Trigonal AuCuSn2 from first principles

The starting structure is that of AuSn (P6_3/mmc), with 1/2 of the Au replaced by Cu in one ordered arrangement.

How was it computed?
PBEsol: plane-wave DFT (Quantum ESPRESSO), gave the structure
PET-OMAD-S: machine-learned potential, relaxed for itself
PBE+D3: plane-wave DFT (GPAW), relaxed for itself

Computing times, on virtual CPUs of a shared server
Method | k-points | One run
PBEsol (Quantum ESPRESSO) | 9×9×2 | 6.4 min on 8 CPUs
PBE+D3 (GPAW) | 9×9×2 | not given
SCAN (VASP) | 9×9×2 | not given
PET-OMAD-S | n/a | under 1 s on 1 CPU
One run is the wall time to compute the 12-atom cell from scratch, at fixed geometry with those k-points, plus any analysis of its bands, orbitals and charges, which differs between methods.

The density of states is a broadened average over interpolated bands, and can be 20% or more from the value at the Fermi level itself.

Where are the atoms?
The crystal is trigonal (P3m1). Its primitive cell in POSCAR format:
AuCuSn2
1.0
4.2285 0 0
-2.1143 3.662 0
0 0 15.7379
Cu Sn Au
3 6 3
Direct
0 0 0.1625
0 0 0.8293
0 0 0.6749
0.6667 0.3333 0.2387
0.3333 0.6667 0.0864
0.6667 0.3333 0.5987
0.3333 0.6667 0.4188
0.6667 0.3333 0.9054
0.3333 0.6667 0.752
0 0 0.996
0 0 0.509
0 0 0.3282

What is known of its stability?
At 0 K, PET-OMAD-S finds no imaginary vibration in a supercell of 48 atoms.

What does the calculation predict?
Formation energy (eV/atom): PBEsol gives −0.153, PET-OMAD-S gives −0.145, PBE+D3 gives −0.109
Bulk modulus (GPa): PET-OMAD-S gives 84
Density of states within 0.4 eV of E_F (states/eV per atom): PBEsol gives 0.33, PBE+D3 gives 0.33

What has been measured?
A sample of this composition has been made, with a cell that fits P-3m1 (Lange et al., 2006).